Relaxed structures: Mg2Cd3S2Se3

Films of Mg2Cd3S2Se3 with (010) faces were cut to different thicknesses. Each has the bulk's composition, and bare surfaces. Indices refer to the conventional cell of the ordered crystal (Cm). The in-plane lattice was held at the bulk's, and all atoms relaxed.

Mg2Cd3S2Se3 (Cm), relaxed in PBEsol:
{"group": "Cm", "cell": {"a": 21.711, "b": 4.186, "c": 5.899, "beta": 105.61}, "sites": [["Cd", "2a", 0.0932, 0.5, 0.6074], ["Cd", "2a", 0.1959, 0, 0.1847], ["Cd", "2a", 0.3025, 0.5, 0.7903], ["Mg", "2a", 0.003, 0, 0.0198], ["Mg", "2a", 0.4055, 0, 0.3972], ["S", "2a", 0.0947, 0, 0.8513], ["S", "2a", 0.4994, 0, 0.2405], ["Se", "2a", 0.1959, 0.5, 0.4517], ["Se", "2a", 0.3026, 0, 0.0578], ["Se", "2a", 0.4072, 0.5, 0.6494]]}

The (010) surface of Mg2Cd3S2Se3 (Cm), 4.2 Å film, relaxed in HSE06:
20
Lattice="21.0885 -0.0055 0 -0.018 5.9397 0 0 0 15.093" pbc="T T F"
Se 16.898 1.728 6.123
Se 12.582 1.662 6.243
Se 4.182 1.743 6.28
S 8.44 1.756 6.439
S 0.057 1.669 6.569
Mg 10.493 2.727 7.139
Cd 14.747 2.75 7.146
Cd 19.016 2.758 7.182
Mg 2.076 2.692 7.284
Cd 6.339 2.766 7.27
Mg 12.612 5.659 7.809
Cd 16.874 5.733 7.823
Cd 4.194 5.723 7.947
Cd 8.463 5.73 7.911
Mg 21.028 5.694 7.954
S 10.592 4.636 8.524
S 18.976 4.723 8.654
Se 2.029 4.634 8.85
Se 14.717 4.71 8.813
Se 6.345 4.7 8.97

The (010) surface of Mg2Cd3S2Se3 (Cm), 4.2 Å film, relaxed in PBEsol:
20
Lattice="20.9104 0.0002 0 -0.0163 5.8992 0 0 0 15.093" pbc="T T F"
Se 16.754 1.716 6.131
Se 4.159 1.728 6.242
Se 12.492 1.676 6.237
S 8.357 1.738 6.405
S 0.043 1.676 6.541
Mg 10.396 2.702 7.178
Cd 14.636 2.735 7.191
Cd 18.843 2.743 7.216
Mg 2.071 2.664 7.306
Cd 6.285 2.745 7.271
Mg 12.518 5.614 7.787
Cd 16.732 5.695 7.822
Cd 4.172 5.684 7.902
Cd 8.38 5.692 7.877
Mg 20.843 5.652 7.915
S 10.49 4.626 8.552
S 18.805 4.687 8.688
Se 2.029 4.626 8.856
Se 14.606 4.678 8.851
Se 6.29 4.665 8.962

The (010) surface of Mg2Cd3S2Se3 (Cm), 4.2 Å film, relaxed in r2SCAN:
20
Lattice="21.0771 -0.006 0 -0.0181 5.9297 0 0 0 15.093" pbc="T T F"
Se 16.888 1.731 6.11
Se 4.185 1.747 6.265
Se 12.582 1.661 6.254
S 8.43 1.757 6.425
S 0.051 1.668 6.571
Mg 10.485 2.714 7.144
Cd 14.748 2.743 7.167
Cd 18.997 2.748 7.201
Mg 2.079 2.68 7.283
Cd 6.334 2.761 7.284
Mg 12.608 5.642 7.81
Cd 16.863 5.723 7.809
Cd 4.2 5.711 7.926
Cd 8.449 5.716 7.892
Mg 21.015 5.676 7.949
S 10.581 4.63 8.522
S 18.96 4.719 8.668
Se 2.034 4.629 8.839
Se 14.714 4.708 8.828
Se 6.341 4.699 8.983

The (010) surface of Mg2Cd3S2Se3 (Cm), 6.3 Å film, relaxed in HSE06:
30
Lattice="21.0885 -0.0055 0 -0.018 5.9397 0 0 0 17.186" pbc="T T F"
Se 4.157 1.502 6.25
Se 16.927 1.496 6.255
Se 12.513 1.457 6.374
S 8.523 1.602 6.431
S 0.041 1.51 6.53
Mg 2.049 2.732 6.825
Cd 6.355 2.709 6.811
Cd 14.719 2.694 6.832
Mg 10.492 2.849 6.871
Cd 19.057 2.794 6.883
Mg 12.537 0.128 8.593
Cd 4.171 0.233 8.593
Cd 8.549 0.249 8.593
Cd 16.944 0.201 8.593
Mg 21.054 0.184 8.593
Se 2.02 4.553 8.593
Se 6.348 4.645 8.593
S 10.553 4.556 8.593
Se 14.702 4.647 8.593
S 19.038 4.655 8.593
Mg 10.492 2.849 10.315
Cd 19.057 2.794 10.303
Mg 2.049 2.732 10.361
Cd 6.355 2.709 10.375
Cd 14.719 2.694 10.354
S 0.041 1.51 10.656
Se 12.513 1.457 10.812
S 8.523 1.602 10.755
Se 4.157 1.502 10.936
Se 16.927 1.496 10.931

The (010) surface of Mg2Cd3S2Se3 (Cm), 6.3 Å film, relaxed in PBEsol:
30
Lattice="20.9104 0.0002 0 -0.0163 5.8992 0 0 0 17.186" pbc="T T F"
Se 4.139 1.47 6.244
Se 16.784 1.474 6.256
Se 12.417 1.446 6.359
S 8.439 1.569 6.421
S 0.031 1.493 6.514
Mg 2.041 2.714 6.841
Cd 6.302 2.682 6.868
Cd 14.603 2.663 6.887
Mg 10.398 2.836 6.883
Cd 18.888 2.762 6.935
Mg 12.429 0.157 8.593
Cd 16.802 0.231 8.593
Mg 20.872 0.204 8.593
Cd 4.139 0.269 8.593
Cd 8.477 0.281 8.593
Se 2.019 4.546 8.593
Se 6.296 4.637 8.593
S 10.45 4.552 8.593
Se 14.59 4.634 8.593
S 18.862 4.637 8.593
Mg 2.041 2.714 10.345
Cd 6.302 2.682 10.318
Cd 14.603 2.663 10.299
Mg 10.398 2.836 10.303
Cd 18.888 2.762 10.251
S 0.031 1.493 10.671
Se 12.417 1.446 10.827
S 8.439 1.569 10.765
Se 4.139 1.47 10.942
Se 16.784 1.474 10.93

The (010) surface of Mg2Cd3S2Se3 (Cm), 6.3 Å film, relaxed in r2SCAN:
30
Lattice="21.0771 -0.006 0 -0.0181 5.9297 0 0 0 17.186" pbc="T T F"
Se 4.153 1.497 6.242
Se 16.918 1.489 6.247
Se 12.506 1.453 6.376
S 8.517 1.595 6.422
S 0.043 1.503 6.529
Mg 2.049 2.732 6.82
Cd 6.348 2.694 6.833
Cd 14.714 2.679 6.854
Mg 10.485 2.847 6.864
Cd 19.045 2.78 6.904
Mg 12.527 0.127 8.593
Cd 4.167 0.25 8.593
Cd 16.936 0.218 8.593
Mg 21.05 0.18 8.593
Cd 8.546 0.26 8.593
Se 2.024 4.545 8.593
S 10.544 4.548 8.593
Se 6.343 4.65 8.593
Se 14.698 4.651 8.593
S 19.026 4.658 8.593
Cd 14.714 2.679 10.332
Mg 10.485 2.847 10.322
Cd 19.045 2.78 10.282
Mg 2.049 2.732 10.366
Cd 6.348 2.694 10.353
S 0.043 1.503 10.657
Se 12.506 1.453 10.81
S 8.517 1.595 10.764
Se 4.153 1.497 10.944
Se 16.918 1.489 10.939

The (010) surface of Mg2Cd3S2Se3 (Cm), 8.4 Å film, relaxed in HSE06:
40
Lattice="21.0885 -0.0055 0 -0.018 5.9397 0 0 0 19.279" pbc="T T F"
Se 16.944 1.533 6.15
Se 4.151 1.528 6.211
Se 12.51 1.451 6.292
S 8.516 1.602 6.412
S 0.041 1.502 6.553
Cd 14.722 2.622 6.894
Cd 6.348 2.659 6.931
Mg 2.051 2.681 6.977
Mg 10.499 2.778 6.987
Cd 19.053 2.753 7.002
Cd 16.945 0.09 8.346
Mg 12.551 0.048 8.416
Cd 4.173 0.118 8.425
Mg 21.043 0.139 8.538
Cd 8.544 0.156 8.457
Se 14.702 4.594 8.603
Se 1.997 4.517 8.71
S 10.56 4.517 8.656
Se 6.354 4.588 8.686
S 19.045 4.618 8.664
S 0.025 1.549 10.623
Se 12.551 1.544 10.569
Se 16.907 1.616 10.593
S 8.509 1.651 10.615
Se 4.167 1.626 10.676
Mg 10.49 3.111 10.741
Cd 19.079 3.123 10.822
Mg 1.997 3.02 10.863
Cd 6.392 3.063 10.933
Cd 14.708 3.085 10.854
Mg 12.586 5.648 12.302
Cd 16.883 5.626 12.348
Cd 8.5 5.725 12.277
Mg 21.034 5.745 12.292
Cd 4.169 5.595 12.385
S 10.576 4.469 12.726
S 19.051 4.569 12.867
Se 1.957 4.424 12.987
Se 6.391 4.506 13.129
Se 14.686 4.495 13.068

The (010) surface of Mg2Cd3S2Se3 (Cm), 8.4 Å film, relaxed in PBEsol:
40
Lattice="20.9104 0.0002 0 -0.0163 5.8992 0 0 0 19.279" pbc="T T F"
Se 4.131 1.5 6.207
Se 16.802 1.522 6.161
Se 12.418 1.45 6.278
S 8.434 1.568 6.408
S 0.029 1.495 6.532
Cd 6.296 2.616 6.996
Cd 14.606 2.59 6.963
Mg 2.044 2.655 7.02
Mg 10.406 2.752 7.03
Cd 18.883 2.722 7.066
Cd 4.146 0.133 8.422
Mg 12.45 0.064 8.407
Cd 16.803 0.111 8.353
Cd 8.466 0.168 8.461
Mg 20.855 0.156 8.527
Se 14.593 4.571 8.629
Se 1.991 4.509 8.732
S 10.461 4.509 8.679
Se 6.3 4.563 8.701
S 18.869 4.593 8.686
Se 12.454 1.559 10.547
S 0.014 1.559 10.6
S 8.422 1.643 10.593
Se 16.764 1.613 10.578
Se 4.146 1.621 10.65
Mg 10.392 3.105 10.752
Cd 18.913 3.118 10.818
Mg 1.987 3.014 10.872
Cd 6.34 3.06 10.926
Cd 14.593 3.083 10.857
Cd 8.419 5.672 12.213
Mg 20.853 5.702 12.249
Cd 4.143 5.54 12.316
Mg 12.491 5.604 12.259
Cd 16.743 5.566 12.282
S 10.476 4.445 12.747
S 18.881 4.517 12.871
Se 1.954 4.399 13.001
Se 14.578 4.45 13.072
Se 6.339 4.471 13.117

The (010) surface of Mg2Cd3S2Se3 (Cm), 8.4 Å film, relaxed in r2SCAN:
40
Lattice="21.0771 -0.006 0 -0.0181 5.9297 0 0 0 19.279" pbc="T T F"
Se 16.936 1.529 6.138
Se 4.149 1.525 6.204
Se 12.505 1.447 6.297
S 8.508 1.596 6.402
S 0.039 1.498 6.554
Cd 14.719 2.603 6.921
Cd 6.341 2.639 6.964
Mg 2.051 2.679 6.971
Cd 19.035 2.736 7.03
Mg 10.491 2.774 6.979
Cd 16.937 0.098 8.34
Mg 12.543 0.048 8.421
Cd 4.17 0.127 8.423
Mg 21.037 0.137 8.541
Cd 8.542 0.161 8.455
Se 14.696 4.593 8.608
Se 1.999 4.509 8.708
S 10.554 4.507 8.655
Se 6.35 4.589 8.696
S 19.033 4.617 8.672
S 0.024 1.545 10.624
Se 12.547 1.541 10.571
Se 16.898 1.622 10.583
S 8.504 1.655 10.606
Se 4.167 1.631 10.671
Mg 10.489 3.105 10.738
Cd 19.072 3.123 10.824
Mg 1.995 3.016 10.858
Cd 6.389 3.066 10.939
Cd 14.7 3.089 10.856
Cd 8.488 5.704 12.249
Mg 12.58 5.641 12.308
Cd 16.871 5.601 12.315
Mg 21.021 5.736 12.3
Cd 4.171 5.571 12.358
S 10.569 4.46 12.725
S 19.037 4.558 12.877
Se 1.957 4.415 12.982
Se 6.388 4.497 13.141
Se 14.678 4.486 13.075
